Crystal record: In4Al3P6As (Cm)

This crystal was modelled from In4Al3P6Sb (Cm; itself made from InP by substitution) by replacing Sb by As.

Method
The geometry is from r2SCAN (our DFT code, 500 eV cutoff) under symmetry constraints. Single-point runs followed with the hybrid HSE06 (our DFT code). Values from PBEsol (our DFT code) follow a separate relaxation.

Computing times, on virtual CPUs of a shared AMD EPYC server
Method | k-points | One run
r2SCAN (our DFT code) | 6×6×2 | 1.8 min on 1 CPU
PBEsol (our DFT code) | 6×6×2 | 68 s on 1 CPU
r2SCAN+D3(BJ)-ATM (our DFT code) | 6×6×2 | 63 s on 1 CPU
TASK (VASP) | 6×6×2 | not given
HSE06 (our DFT code) | 4×4×1 | 79 s on 1 CPU
HISS+SOC (our DFT code) | 4×4×1 | 2.5 min on 4 CPUs
One run is the wall time to compute the 14-atom cell from scratch, at fixed geometry with those k-points, plus any analysis of its bands, orbitals and charges, which differs between methods.

The formation energy's elemental references include orthorhombic P.

Structure
data_In4Al3P6As
_symmetry_space_group_name_H-M 'Cm'
_symmetry_Int_Tables_number 8
_cell_length_a 13.445
_cell_length_b 4.063
_cell_length_c 12.199
_cell_angle_alpha 90
_cell_angle_beta 95.85
_cell_angle_gamma 90
loop_
_atom_site_label
_atom_site_fract_x
_atom_site_fract_y
_atom_site_fract_z
Al1 0.9996 0 0.9995
Al2 0.8552 0 0.4392
Al3 0.1437 0 0.5673
P1 0.6837 0 0.4738
P2 0.9716 0 0.5994
P3 0.2444 0 0.7375
P4 0.5315 0 0.9031
P5 0.8295 0 0.0302
P6 0.1015 0 0.1699
In1 0.2859 0 0.1401
In2 0.5736 0 0.2885
In3 0.431 0 0.7129
In4 0.7116 0 0.8531
As1 0.3871 0 0.3355

Stability
At 0 K, r2SCAN finds no imaginary vibration at the zone centre.

Properties
Property | Method and value
Band gap (eV) | r2SCAN gives 1.89, HSE06 gives 2.22, PBEsol gives 1.36
Formation energy (eV/atom) | r2SCAN gives −0.520, PBEsol gives −0.350
Volume per atom (Å³) | r2SCAN gives 23.67, PBEsol gives 23.44
Mean static permittivity | r2SCAN gives 11.4, PBEsol gives 12.6

In r2SCAN the gap is direct; the valence edge is mainly P p; the conduction edge is mainly In s and P s. The tight-binding model GFN1-xTB has no result, as it failed a test of convergence.